LiNiPO4 (Pnma)

The starting structure is Materials Project mp-22417.

VASP relaxed the atoms and the lattice in PBE+U, with PBE PAW potentials (Li_sv, O, P, Ni_pv), a 520 eV cutoff, Gaussian smearing of 0.05 eV, U = 6.2 eV on Ni d and 5×4×2 k-points along the computed cell's own vectors. r2SCAN was run once at that geometry, with no U, from the same starting spins. The spins are collinear and spin–orbit coupling is left out, so no moment has an orbital part. An atom's moment is the part within a sphere round it, so the atoms' moments needn't add up to the cell's. In a test, such moments on V to Ni lay typically 0.2 to 0.4 μB from measured ordered moments. In a test, a search of spin orders like the one below ended with antiparallel spins for three in four known antiferromagnets, and with parallel ones for seven in eight ferromagnets.

Computing times, on virtual CPUs of a shared Intel Xeon server
Method | k-points | Work | Runs | Total CPU time
PBE+U (VASP) | 5×4×2 | 1 cell of 28 atoms, relaxed | 6 | 3.9 h
r2SCAN (VASP) | 5×4×2 | 1 cell of 28 atoms, fixed geometry | 1 | 90 min
A total includes any relaxation, mostly from another method's geometry, and further runs for band edges, spin states, other properties or references, whose cells and meshes can differ.

The PBE+U formation energy is against the pure elements, each relaxed by the same method but with no U on Ni. It includes the fitted corrections of Wang et al. (2021) that the Materials Project uses: −0.687 eV for each O and −2.541 eV for each Ni. In a test on known compounds, such values lay typically 0.05 eV per atom from measured enthalpies, and over 0.18 in one case of ten. It doesn't show whether the crystal is stable against other compounds.

The crystal is orthorhombic (Pnma). Its 28-atom cell in fractional coordinates:
a, b, c = 4.719, 5.914, 10.147 Å; α, β, γ = 90°, 90°, 90°
Li 0.5 0.25 0.25
Li 0.5 0.75 0.25
Li 0 0.75 0.75
Li 0 0.25 0.75
O 0.2238 0.2921 0.0846
O 0.7762 0.7921 0.4154
O 0.2762 0.7079 0.5846
O 0.7238 0.2079 0.9154
O 0.2238 0.7079 0.0846
O 0.7762 0.2079 0.4154
O 0.2762 0.2921 0.5846
O 0.7238 0.7921 0.9154
O 0.7573 0.5 0.1509
O 0.2427 0 0.3491
O 0.7427 0.5 0.6509
O 0.2573 0 0.8491
O 0.7978 0 0.2012
O 0.2022 0.5 0.2988
O 0.7022 0 0.7012
O 0.2978 0.5 0.7988
P 0.0824 0.5 0.1561
P 0.9176 0 0.3439
P 0.4176 0.5 0.6561
P 0.5824 0 0.8439
Ni 0.9837 0.5 0.4745
Ni 0.5163 0.5 0.9745
Ni 0.0163 0 0.0255
Ni 0.4837 0 0.5255

Spin moments in μB, in the same order of atoms:
PBE+U: 0.00 0.00 0.00 0.00 0.00 0.00 0.00 0.00 0.00 0.00 0.00 0.00 −0.02 −0.02 0.02 0.02 0.02 0.02 −0.02 −0.02 0.00 0.00 0.00 0.00 1.81 −1.81 1.81 −1.81
r2SCAN: 0.00 0.00 0.00 0.00 0.00 0.00 0.00 0.00 0.00 0.00 0.00 0.00 −0.04 −0.04 0.04 0.04 0.03 0.03 −0.03 −0.03 0.00 0.00 0.00 0.00 1.72 −1.72 1.72 −1.72

Net spin moment of the 28-atom cell: PBE+U gives 0.00 μB, r2SCAN gives 0.00 μB
Formation energy: PBE+U gives −2.383 eV/atom
Volume: PBE+U gives 10.11 Å³ per atom

In PBE+U the state given has antiparallel spins that cancel, and a gap at the computed k-points. Its spins started with sizes of 3 μB on Ni. The crystal was first relaxed from a start with parallel spins, and two other patterns of signs were then tried at that geometry. The lower lay 4 meV per atom of Ni below the first state, so it was relaxed in its turn and is the one given. The first had parallel spins, with a net moment of 8.00 μB for this cell. So small a difference leaves the true order open. The relaxation kept the symmetry of the atoms and their starting spins. Any distortions of under 0.02 Å were then averaged out. The crystal started in the space group P212121 and ended in Pnma. That change may belong to this one state at 0 K, and need not be seen in a sample.

The measured lattice constant c is 4.6768 Å (Abrahams and Easson, 1993; the middle of 6 reports), while PBE+U gives 4.719 Å. The measured lattice constant b is 5.8539 Å at 300 K (quoted by Vaknin et al., 2004; the middle of 6 reports), while PBE+U gives 5.914 Å. The measured lattice constant a is 10.0317 Å (Abrahams and Easson, 1993; the middle of 6 reports), while PBE+U gives 10.147 Å. The measured ordered moment of Ni is 2.2 μB (quoted by “Hybrid excitations due to crystal-field, spin-orbit coupling and spin-waves in LiFePO4”, 2016; one of 2 reports; it includes the orbital moment), while PBE+U gives 1.81 μB. The measured magnetic order is antiferromagnetic (quoted by Peedu et al., 2019; the middle of 4 reports).